Relaxed structures: Pd3AuInSn

In Pd3AuInSn, every Pd atom was replaced by Cu, Ag or Pt. Each began in the structure of Pd3AuInSn, and the atoms and the lattice relaxed within its symmetry.

Pd3AuInSn (P3m1), relaxed in r2SCAN (our DFT code):
{"group": "P3m1", "cell": {"a": 4.573, "c": 5.666}, "sites": [["Au", "1a", 0, 0, 0.4933], ["In", "1b", "1/3", "2/3", 0.2124], ["Pd", "1a", 0, 0, 0.994], ["Pd", "1b", "1/3", "2/3", 0.7177], ["Pd", "1c", "2/3", "1/3", 0.287], ["Sn", "1c", "2/3", "1/3", 0.7956]]}

Pd3AuInSn (P3m1), relaxed in PBEsol (our DFT code):
{"group": "P3m1", "cell": {"a": 4.543, "c": 5.62}, "sites": [["Au", "1a", 0, 0, 0.494], ["In", "1b", "1/3", "2/3", 0.2123], ["Pd", "1a", 0, 0, 0.9942], ["Pd", "1b", "1/3", "2/3", 0.7167], ["Pd", "1c", "2/3", "1/3", 0.2879], ["Sn", "1c", "2/3", "1/3", 0.7948]]}

Pd3AuInSn (P3m1), relaxed in N12 (VASP):
{"group": "P3m1", "cell": {"a": 4.562, "c": 5.632}, "sites": [["Au", "1a", 0, 0, 0.4929], ["In", "1b", "1/3", "2/3", 0.2063], ["Pd", "1a", 0, 0, 0.9927], ["Pd", "1b", "1/3", "2/3", 0.7094], ["Pd", "1c", "2/3", "1/3", 0.2972], ["Sn", "1c", "2/3", "1/3", 0.8015]]}

Pd3AuInSn (P3m1), relaxed in HSE06 (our DFT code):
{"group": "P3m1", "cell": {"a": 4.571, "c": 5.668}, "sites": [["Au", "1a", 0, 0, 0.4944], ["In", "1b", "1/3", "2/3", 0.2151], ["Pd", "1a", 0, 0, 0.9949], ["Pd", "1b", "1/3", "2/3", 0.7202], ["Pd", "1c", "2/3", "1/3", 0.2836], ["Sn", "1c", "2/3", "1/3", 0.7917]]}

Cu3AuInSn (P3m1), unstable to distortion according to a learned potential, relaxed in PBEsol (our DFT code):
{"group": "P3m1", "cell": {"a": 4.485, "c": 5.446}, "sites": [["Au", "1a", 0, 0, 0.4844], ["Cu", "1a", 0, 0, 0.9883], ["Cu", "1b", "1/3", "2/3", 0.691], ["Cu", "1c", "2/3", "1/3", 0.3236], ["In", "1b", "1/3", "2/3", 0.1977], ["Sn", "1c", "2/3", "1/3", 0.815]]}

Cu3AuInSn (P3m1), unstable to distortion according to a learned potential, relaxed in N12 (VASP):
{"group": "P3m1", "cell": {"a": 4.502, "c": 5.505}, "sites": [["Au", "1a", 0, 0, 0.4862], ["Cu", "1a", 0, 0, 0.9902], ["Cu", "1b", "1/3", "2/3", 0.6907], ["Cu", "1c", "2/3", "1/3", 0.3211], ["In", "1b", "1/3", "2/3", 0.1983], ["Sn", "1c", "2/3", "1/3", 0.8134]]}

Cu3AuInSn (P3m1), unstable to distortion according to a learned potential, relaxed in HSE06 (our DFT code):
{"group": "P3m1", "cell": {"a": 4.531, "c": 5.533}, "sites": [["Au", "1a", 0, 0, 0.4834], ["Cu", "1a", 0, 0, 0.9893], ["Cu", "1b", "1/3", "2/3", 0.691], ["Cu", "1c", "2/3", "1/3", 0.3231], ["In", "1b", "1/3", "2/3", 0.1994], ["Sn", "1c", "2/3", "1/3", 0.8139]]}

Ag3AuInSn (P3m1), unstable to distortion according to a learned potential, relaxed in PBEsol (our DFT code):
{"group": "P3m1", "cell": {"a": 4.748, "c": 5.811}, "sites": [["Ag", "1a", 0, 0, 0.9987], ["Ag", "1b", "1/3", "2/3", 0.6806], ["Ag", "1c", "2/3", "1/3", 0.3222], ["Au", "1a", 0, 0, 0.4927], ["In", "1b", "1/3", "2/3", 0.1944], ["Sn", "1c", "2/3", "1/3", 0.8114]]}

Ag3AuInSn (P3m1), unstable to distortion according to a learned potential, relaxed in N12 (VASP):
{"group": "P3m1", "cell": {"a": 4.773, "c": 5.85}, "sites": [["Ag", "1a", 0, 0, 0.9968], ["Ag", "1b", "1/3", "2/3", 0.6753], ["Ag", "1c", "2/3", "1/3", 0.3287], ["Au", "1a", 0, 0, 0.4923], ["In", "1b", "1/3", "2/3", 0.1891], ["Sn", "1c", "2/3", "1/3", 0.8178]]}

Ag3AuInSn (P3m1), unstable to distortion according to a learned potential, relaxed in HSE06 (our DFT code):
{"group": "P3m1", "cell": {"a": 4.802, "c": 5.945}, "sites": [["Ag", "1a", 0, 0, 0.997], ["Ag", "1b", "1/3", "2/3", 0.6835], ["Ag", "1c", "2/3", "1/3", 0.3218], ["Au", "1a", 0, 0, 0.4895], ["In", "1b", "1/3", "2/3", 0.1998], ["Sn", "1c", "2/3", "1/3", 0.8085]]}

Pt3AuInSn (P3m1), relaxed in PBEsol (our DFT code):
{"group": "P3m1", "cell": {"a": 4.576, "c": 5.664}, "sites": [["Au", "1a", 0, 0, 0.4937], ["In", "1b", "1/3", "2/3", 0.2267], ["Pt", "1a", 0, 0, 0.9948], ["Pt", "1b", "1/3", "2/3", 0.7347], ["Pt", "1c", "2/3", "1/3", 0.2686], ["Sn", "1c", "2/3", "1/3", 0.7815]]}

Pt3AuInSn (P3m1), relaxed in N12 (VASP):
{"group": "P3m1", "cell": {"a": 4.583, "c": 5.672}, "sites": [["Au", "1a", 0, 0, 0.4943], ["In", "1b", "1/3", "2/3", 0.2171], ["Pt", "1a", 0, 0, 0.995], ["Pt", "1b", "1/3", "2/3", 0.725], ["Pt", "1c", "2/3", "1/3", 0.2786], ["Sn", "1c", "2/3", "1/3", 0.79]]}

Pt3AuInSn (P3m1), relaxed in HSE06 (our DFT code):
{"group": "P3m1", "cell": {"a": 4.589, "c": 5.71}, "sites": [["Au", "1a", 0, 0, 0.4935], ["In", "1b", "1/3", "2/3", 0.2258], ["Pt", "1a", 0, 0, 0.9946], ["Pt", "1b", "1/3", "2/3", 0.7351], ["Pt", "1c", "2/3", "1/3", 0.2679], ["Sn", "1c", "2/3", "1/3", 0.7832]]}

Ag3AuInSn (P3m1), held on the lattice of Pd3AuInSn, relaxed in r2SCAN (our DFT code):
{"group": "P3m1", "cell": {"a": 4.573, "c": 5.667}, "sites": [["Ag", "1a", 0, 0, 0.9976], ["Ag", "1b", "1/3", "2/3", 0.6806], ["Ag", "1c", "2/3", "1/3", 0.3226], ["Au", "1a", 0, 0, 0.4922], ["In", "1b", "1/3", "2/3", 0.1914], ["Sn", "1c", "2/3", "1/3", 0.8156]]}

Ag3AuInSn (P3m1), held on the lattice of Pd3AuInSn, relaxed in PBEsol (our DFT code):
{"group": "P3m1", "cell": {"a": 4.543, "c": 5.619}, "sites": [["Ag", "1a", 0, 0, 0.9989], ["Ag", "1b", "1/3", "2/3", 0.6812], ["Ag", "1c", "2/3", "1/3", 0.3205], ["Au", "1a", 0, 0, 0.4943], ["In", "1b", "1/3", "2/3", 0.1918], ["Sn", "1c", "2/3", "1/3", 0.8133]]}

Ag3AuInSn (P3m1), held on the lattice of Pd3AuInSn, relaxed in N12 (VASP):
{"group": "P3m1", "cell": {"a": 4.562, "c": 5.632}, "sites": [["Ag", "1a", 0, 0, 0.9965], ["Ag", "1b", "1/3", "2/3", 0.6793], ["Ag", "1c", "2/3", "1/3", 0.3247], ["Au", "1a", 0, 0, 0.4925], ["In", "1b", "1/3", "2/3", 0.1897], ["Sn", "1c", "2/3", "1/3", 0.8173]]}

Ag3AuInSn (P3m1), held on the lattice of Pd3AuInSn, relaxed in HSE06 (our DFT code):
{"group": "P3m1", "cell": {"a": 4.572, "c": 5.667}, "sites": [["Ag", "1a", 0, 0, 0.998], ["Ag", "1b", "1/3", "2/3", 0.6819], ["Ag", "1c", "2/3", "1/3", 0.3208], ["Au", "1a", 0, 0, 0.4927], ["In", "1b", "1/3", "2/3", 0.1928], ["Sn", "1c", "2/3", "1/3", 0.8138]]}
